Relaxed structures: Mn2Fe

Films of Mn2Fe with (001) faces were cut to different thicknesses. Each has the bulk's composition, and bare surfaces. Indices refer to the conventional cell of the ordered crystal (C2/c). On the hexagonal axes of the simpler crystal in which Mn and Fe aren't told apart, (001) is of the type {0001}. The in-plane lattice was held at the bulk's, and all atoms relaxed.

The (001) surface of Mn2Fe (C2/c), 3.9 Å film, relaxed in r2SCAN (VASP):
6
Lattice="4.2583 0.0054 0 -2.1103 3.6715 0 0 0 15.037" pbc="T T F"
Mn 0.358 0.612 6.629
Fe 2.493 1.836 6.615
Mn 0.373 3.059 6.63
Fe 1.781 0.621 8.422
Mn -0.342 1.84 8.408
Mn 1.79 3.069 8.407

The (001) surface of Mn2Fe (C2/c), 3.9 Å film, relaxed in PBEsol (GPAW):
6
Lattice="4.2593 -0.0002 0 -2.1156 3.6807 0 0 0 15.037" pbc="T T F"
Mn 0.356 0.613 6.623
Fe 2.494 1.84 6.614
Mn 0.37 3.064 6.623
Fe 1.778 0.615 8.423
Mn -0.343 1.843 8.414
Mn 1.787 3.072 8.414

The (001) surface of Mn2Fe (C2/c), 5.9 Å film, relaxed in r2SCAN (VASP) (doubtful):
9
Lattice="4.2583 0.0054 0 -2.1103 3.6715 0 0 0 16.9879" pbc="T T F"
Mn 0.366 0.603 6.588
Fe 2.494 1.827 6.602
Mn 0.371 3.056 6.627
Fe 1.77 0.633 8.494
Mn -0.355 1.838 8.495
Mn 1.798 3.076 8.493
Fe 0.374 0.608 10.386
Mn 2.503 1.832 10.399
Mn 0.38 3.062 10.361

The (001) surface of Mn2Fe (C2/c), 5.9 Å film, relaxed in PBEsol (GPAW) (doubtful):
9
Lattice="4.2593 -0.0002 0 -2.1156 3.6807 0 0 0 16.9879" pbc="T T F"
Mn 0.362 0.609 6.586
Fe 2.492 1.832 6.599
Mn 0.369 3.065 6.61
Fe 1.775 0.623 8.494
Mn -0.35 1.838 8.495
Mn 1.795 3.07 8.493
Fe 0.369 0.612 10.389
Mn 2.497 1.837 10.402
Mn 0.372 3.067 10.378

The (001) surface of Mn2Fe (C2/c), 7.8 Å film, relaxed in r2SCAN (VASP):
12
Lattice="4.2583 0.0054 0 -2.1103 3.6715 0 0 0 18.9388" pbc="T T F"
Mn 0.357 0.613 6.608
Fe 2.491 1.83 6.589
Mn 0.368 3.061 6.611
Fe 1.773 0.622 8.448
Mn -0.354 1.835 8.434
Mn 1.786 3.068 8.412
Fe 0.369 0.609 10.491
Mn 2.504 1.84 10.527
Mn 0.386 3.068 10.505
Mn 1.785 0.619 12.331
Mn -0.336 1.842 12.328
Fe 1.799 3.078 12.35

The (001) surface of Mn2Fe (C2/c), 7.8 Å film, relaxed in PBEsol (GPAW):
12
Lattice="4.2593 -0.0002 0 -2.1156 3.6807 0 0 0 18.9388" pbc="T T F"
Mn 0.356 0.613 6.604
Fe 2.492 1.833 6.594
Mn 0.366 3.064 6.609
Mn -0.351 1.838 8.442
Mn 1.786 3.07 8.422
Fe 1.775 0.617 8.452
Fe 0.366 0.614 10.487
Mn 2.499 1.841 10.517
Mn 0.376 3.073 10.496
Mn 1.785 0.617 12.334
Mn -0.341 1.847 12.329
Fe 1.792 3.078 12.345

The (001) surface of Mn2Fe (C2/c), 9.8 Å film, relaxed in r2SCAN (VASP):
15
Lattice="4.2583 0.0054 0 -2.1103 3.6715 0 0 0 20.8896" pbc="T T F"
Mn 0.36 0.61 6.61
Fe 2.493 1.83 6.595
Mn 0.368 3.056 6.635
Mn 1.791 3.071 8.441
Fe 1.771 0.629 8.467
Mn -0.359 1.836 8.48
Fe 0.374 0.595 10.445
Mn 0.391 3.059 10.401
Mn 2.494 1.826 10.489
Mn 1.779 0.622 12.448
Mn -0.331 1.852 12.41
Fe 1.788 3.081 12.422
Mn 0.367 0.614 14.28
Mn 2.508 1.844 14.254
Fe 0.388 3.062 14.295

The (001) surface of Mn2Fe (C2/c), 9.8 Å film, relaxed in PBEsol (GPAW):
15
Lattice="4.2593 -0.0002 0 -2.1156 3.6807 0 0 0 20.8896" pbc="T T F"
Mn 0.356 0.611 6.602
Fe 2.491 1.833 6.596
Mn 0.364 3.061 6.62
Mn 1.787 3.068 8.449
Fe 1.773 0.62 8.471
Mn -0.356 1.837 8.474
Fe 0.368 0.604 10.445
Mn 0.379 3.069 10.414
Mn 2.492 1.835 10.476
Mn 1.784 0.618 12.44
Mn -0.333 1.85 12.415
Fe 1.79 3.078 12.419
Mn 0.368 0.617 14.288
Mn 2.506 1.844 14.27
Fe 0.382 3.069 14.294
